Relaxed structures: C7H8N4S

Hydrostatic pressure was applied to C7H8N4S. The atoms and the lattice relaxed at each pressure.

C7H8N4S (P21), relaxed in HSE06+D3 (VASP):
{"group": "P2_1", "cell": {"a": 4.441, "b": 5.284, "c": 17.389, "beta": 94.09}, "sites": [["C", "2a", 0.0466, 0.0791, 0.3538], ["C", "2a", 0.2117, 0.4409, 0.9452], ["C", "2a", 0.2527, 0.4404, 0.7438], ["C", "2a", 0.2641, 0.2153, 0.6227], ["C", "2a", 0.3416, 0.5875, 0.8804], ["C", "2a", 0.3682, 0.2418, 0.7009], ["C", "2a", 0.4256, 0.6167, 0.2462], ["H", "2a", 0.0067, 0.8607, 0.0744], ["H", "2a", 0.0358, 0.8965, 0.4556], ["H", "2a", 0.1835, 0.5639, 0.9945], ["H", "2a", 0.1902, 0.7379, 0.8588], ["H", "2a", 0.216, 0.2044, 0.3812], ["H", "2a", 0.2841, 0.454, 0.2546], ["H", "2a", 0.3617, 0.286, 0.9639], ["H", "2a", 0.443, 0.1757, 0.101], ["N", "2a", 0.0437, 0.6117, 0.7184], ["N", "2a", 0.0529, 0.3949, 0.6004], ["N", "2a", 0.3884, 0.4262, 0.8151], ["N", "2a", 0.4165, 0.729, 0.1784], ["S", "2a", 0.3766, 0, 0.561]]}

C7H8N4S (P21), at 1 GPa, relaxed in rVV10 (our DFT code):
{"group": "P2_1", "cell": {"a": 4.127, "b": 5.377, "c": 16.922, "beta": 90.76}, "sites": [["C", "2a", 0.0335, 0.0856, 0.3522], ["C", "2a", 0.2198, 0.4464, 0.9546], ["C", "2a", 0.2755, 0.4415, 0.7464], ["C", "2a", 0.2818, 0.2109, 0.6224], ["C", "2a", 0.3661, 0.5916, 0.8863], ["C", "2a", 0.3892, 0.2362, 0.702], ["C", "2a", 0.4021, 0.6062, 0.2448], ["H", "2a", 0.0158, 0.8705, 0.0639], ["H", "2a", 0.0267, 0.8984, 0.457], ["H", "2a", 0.1897, 0.5636, 0.0069], ["H", "2a", 0.2062, 0.7414, 0.8652], ["H", "2a", 0.2088, 0.2137, 0.3791], ["H", "2a", 0.2596, 0.4385, 0.2536], ["H", "2a", 0.3774, 0.2898, 0.9704], ["H", "2a", 0.4004, 0.1767, 0.0974], ["N", "2a", 0.0616, 0.6179, 0.7217], ["N", "2a", 0.0664, 0.3965, 0.6002], ["N", "2a", 0.387, 0.7209, 0.1748], ["N", "2a", 0.4167, 0.4275, 0.8188], ["S", "2a", 0.3952, 0.989, 0.5577]]}

C7H8N4S (P21), at 2 GPa, relaxed in r2SCAN+D3(BJ) (our DFT code):
{"group": "P2_1", "cell": {"a": 3.832, "b": 5.661, "c": 16.028, "beta": 96.41}, "sites": [["C", "2a", 0.0736, 0.4219, 0.6543], ["C", "2a", 0.1851, 0.0182, 0.0166], ["C", "2a", 0.1901, 0.0737, 0.2424], ["C", "2a", 0.2321, 0.2933, 0.3727], ["C", "2a", 0.304, 0.2764, 0.2886], ["C", "2a", 0.3082, 0.9158, 0.1019], ["C", "2a", 0.4862, 0.4103, 0.2332], ["H", "2a", 0.0305, 0.5983, 0.5438], ["H", "2a", 0.0971, 0.5462, 0.9904], ["H", "2a", 0.1439, 0.7713, 0.1197], ["H", "2a", 0.2353, 0.2932, 0.6262], ["H", "2a", 0.2501, 0.9057, 0.9656], ["H", "2a", 0.3111, 0.188, 0.0107], ["H", "2a", 0.3805, 0.0777, 0.7573], ["H", "2a", 0.4247, 0.3468, 0.8953], ["N", "2a", 0.0037, 0.3952, 0.7317], ["N", "2a", 0.0383, 0.105, 0.3961], ["N", "2a", 0.307, 0.094, 0.1668], ["N", "2a", 0.4888, 0.299, 0.1608], ["S", "2a", 0.3705, 0.5071, 0.4404]]}
